Relaxed structures: CaGeO3

In CaGeO3, one Ca atom in 8 was replaced by Pd or Pt. All runs used one cell of 40 atoms, in which the atoms and the lattice relaxed.

Pd substituting for Ca in CaGeO3 (Pnma), 1 in 8, spin-polarized, relaxed in HSE06:
40
Lattice="-5.2576 0 -5.2004 5.327 0 -5.2702 0.0347 -7.429 -5.2353" pbc="T T T"
O -0.992 -7.111 -14.128
Pd 0.17 -5.572 -13.044
O -0.071 -5.572 -10.885
Ca 2.923 -5.572 -10.473
Ge 0.057 -3.702 -10.477
Ge -5.198 -7.415 -10.428
Ca -2.403 -5.572 -10.405
O 0.141 -1.847 -10.123
O -3.654 -7.219 -9.385
O 1.592 -7.159 -9.399
O 1.592 -3.984 -9.399
O -3.654 -3.924 -9.385
O -1.043 -7.199 -8.963
O -1.043 -3.944 -8.963
O 4.266 -4.032 -8.928
O 2.771 -1.869 -8.216
O -2.521 -1.846 -8.182
Ge 2.681 -7.413 -7.851
Ca 0.198 -5.572 -7.875
Ge 2.681 -3.73 -7.851
Ge -2.598 -7.414 -7.848
Ge -2.598 -3.73 -7.848
Ca -0.156 -1.844 -7.81
O -2.517 -5.572 -7.518
O 2.536 -5.572 -7.493
O 1.16 -3.443 -6.761
O 1.162 -0.193 -6.778
O -4.13 -3.522 -6.743
O 3.801 -3.429 -6.359
O -1.479 -3.463 -6.311
O -1.491 -0.286 -6.324
O 3.814 -0.251 -6.346
O -0.008 -5.572 -5.585
Ca -2.807 -1.86 -5.252
Ca 2.486 -1.854 -5.287
Ge 0.059 -3.729 -5.228
Ge 0.022 -0.012 -5.242
O 0.106 -1.868 -4.888
Ca -0.19 -1.87 -2.575
O 1.125 -0.272 -1.526

Pd substituting for Ca in CaGeO3 (Pnma), 1 in 8, spin-polarized, relaxed in PBEsol:
40
Lattice="-5.2753 0 -5.2065 5.3518 0 -5.2834 0.0383 -7.4406 -5.245" pbc="T T T"
O -0.974 -7.107 -14.142
Pd 0.188 -5.58 -13.059
O -0.076 -5.58 -10.92
Ca 2.971 -5.58 -10.485
Ge 0.064 -3.704 -10.493
Ge -5.21 -7.423 -10.443
Ca -2.376 -5.58 -10.416
O 0.165 -1.849 -10.109
O -3.638 -7.212 -9.426
O 1.621 -7.148 -9.435
O 1.621 -4.013 -9.435
O -3.638 -3.949 -9.426
O -1.026 -7.193 -8.967
O -1.026 -3.968 -8.967
O 4.301 -4.054 -8.935
O 2.794 -1.87 -8.263
O -2.519 -1.85 -8.225
Ge -2.609 -7.419 -7.862
Ge 2.694 -7.425 -7.865
Ca 0.22 -5.58 -7.898
Ge -2.609 -3.742 -7.862
Ge 2.694 -3.736 -7.865
Ca -0.185 -1.849 -7.815
O -2.492 -5.58 -7.497
O 2.531 -5.58 -7.476
O -4.164 -3.517 -6.775
O 1.155 -3.422 -6.789
O 1.15 -0.204 -6.813
O 3.81 -3.41 -6.36
O -1.494 -3.44 -6.307
O -1.504 -0.31 -6.322
O 3.819 -0.28 -6.346
O -0.02 -5.58 -5.63
Ca -2.839 -1.863 -5.264
Ca 2.474 -1.858 -5.303
Ge 0.065 -3.738 -5.236
Ge 0.025 -0.016 -5.248
O 0.127 -1.871 -4.864
Ca -0.224 -1.871 -2.57
O 1.117 -0.299 -1.544

Pd substituting for Ca in CaGeO3 (Pnma), 1 in 8, spin-polarized, relaxed in r2SCAN:
40
Lattice="-5.2615 0 -5.2076 5.3323 0 -5.279 0.0354 -7.437 -5.2433" pbc="T T T"
O -0.995 -7.123 -14.155
Pd 0.182 -5.578 -13.067
O -0.07 -5.578 -10.891
Ca 2.928 -5.578 -10.489
Ge 0.058 -3.706 -10.492
Ge -5.202 -7.422 -10.444
Ca -2.402 -5.578 -10.421
O 0.143 -1.849 -10.136
O -3.656 -7.222 -9.399
O 1.595 -7.164 -9.414
O 1.595 -3.991 -9.414
O -3.656 -3.934 -9.399
O -1.042 -7.21 -8.975
O -1.042 -3.945 -8.975
O 4.267 -4.033 -8.947
O 2.767 -1.87 -8.232
O -2.529 -1.848 -8.196
Ge -2.598 -7.421 -7.86
Ge 2.684 -7.421 -7.863
Ca 0.199 -5.578 -7.891
Ge -2.598 -3.735 -7.86
Ge 2.684 -3.735 -7.863
Ca -0.158 -1.845 -7.821
O -2.501 -5.578 -7.526
O 2.54 -5.578 -7.502
O -4.133 -3.527 -6.753
O 1.161 -3.444 -6.772
O 1.164 -0.191 -6.789
O 3.805 -3.431 -6.368
O 3.817 -0.258 -6.356
O -1.48 -3.461 -6.321
O -1.492 -0.288 -6.333
O -0.007 -5.578 -5.599
Ca -2.81 -1.863 -5.259
Ca 2.487 -1.856 -5.295
Ge 0.06 -3.734 -5.237
Ge 0.022 -0.013 -5.248
O 0.108 -1.87 -4.893
Ca -0.193 -1.874 -2.578
O 1.125 -0.275 -1.529

Pt substituting for Ca in CaGeO3 (Pnma), 1 in 8, relaxed in HSE06:
40
Lattice="-5.1729 0 -5.172 5.347 0 -5.3475 0.087 -7.4488 -5.2598" pbc="T T T"
O -0.772 -7.138 -14.157
Pt 0.225 -5.587 -13.157
O 1.225 -7.139 -12.16
O 1.225 -4.035 -12.16
Ca 2.928 -5.587 -10.686
Ge 0.144 -7.417 -10.475
Ca -2.422 -5.587 -10.508
Ge 0.144 -3.756 -10.475
O 0.344 -1.868 -10.387
O -0.123 -5.587 -10.328
O 1.757 -7.254 -9.516
O 1.757 -3.919 -9.516
O -3.483 -7.313 -9.448
O -3.483 -3.86 -9.448
O 4.401 -4.035 -8.985
O -0.911 -3.582 -8.926
O 2.628 -1.868 -8.104
Ca 0.219 -5.587 -7.978
O -2.632 -1.856 -8.016
Ge -2.469 -7.413 -7.879
Ge 2.716 -7.417 -7.903
Ge -2.469 -3.76 -7.879
Ge 2.716 -3.756 -7.903
O -2.129 -5.587 -7.778
Ca 0.045 -1.772 -7.805
O 2.569 -5.587 -7.635
O 1.167 -3.581 -6.849
O 3.828 -3.496 -6.415
O 3.774 -0.225 -6.361
O -1.486 -3.5 -6.273
O -1.432 -0.228 -6.327
O 0.02 -5.587 -5.63
Ge 0.12 -7.413 -5.291
Ge 0.12 -3.76 -5.291
Ca 2.636 -1.91 -5.223
O 0.257 -1.856 -5.127
Ca -2.624 -1.814 -5.135
O -0.998 -0.143 -3.666
Ca -0.042 -1.953 -2.545
O 1.08 -0.144 -1.589

Pt substituting for Ca in CaGeO3 (Pnma), 1 in 8, relaxed in r2SCAN:
40
Lattice="-5.1786 0 -5.1776 5.3534 0 -5.3539 0.0874 -7.4631 -5.2657" pbc="T T T"
O -0.775 -7.153 -14.175
Pt 0.226 -5.597 -13.171
O 1.229 -7.158 -12.172
O 1.229 -4.036 -12.172
Ca 2.935 -5.597 -10.702
Ge 0.144 -7.432 -10.486
Ca -2.423 -5.597 -10.519
Ge 0.144 -3.763 -10.486
O 0.346 -1.871 -10.388
O -0.125 -5.597 -10.342
O -3.484 -7.326 -9.462
O 1.761 -7.262 -9.528
O -3.484 -3.869 -9.462
O 1.761 -3.933 -9.528
O 4.404 -4.041 -8.997
O -0.909 -3.591 -8.934
O 2.627 -1.872 -8.118
Ca 0.224 -5.597 -7.993
O -2.639 -1.86 -8.03
Ge -2.47 -7.427 -7.889
Ge 2.718 -7.431 -7.911
Ge -2.47 -3.767 -7.889
Ge 2.718 -3.763 -7.911
O -2.128 -5.597 -7.784
Ca 0.04 -1.774 -7.812
O 2.571 -5.597 -7.639
O 1.167 -3.584 -6.858
O 3.832 -3.497 -6.422
O 3.78 -0.231 -6.37
O -1.486 -3.501 -6.281
O -1.434 -0.235 -6.334
O 0.02 -5.597 -5.642
Ge 0.122 -7.427 -5.298
Ge 0.122 -3.768 -5.298
Ca 2.636 -1.91 -5.229
O 0.259 -1.86 -5.122
Ca -2.63 -1.822 -5.141
O -0.996 -0.141 -3.668
Ca -0.047 -1.958 -2.546
O 1.079 -0.148 -1.592
